Relaxed structures: InN

In InN, every In atom was replaced by B, Al, Sc or Ga. Each began in the structure of InN, and the atoms and the lattice relaxed within its symmetry.

AlN (P63mc), relaxed in PBE (Quantum ESPRESSO):
{"group": "P6_3mc", "cell": {"a": 3.128, "c": 5.014}, "sites": [["Al", "2b", "1/3", "2/3", 0.9992], ["N", "2b", "1/3", "2/3", 0.3808]]}
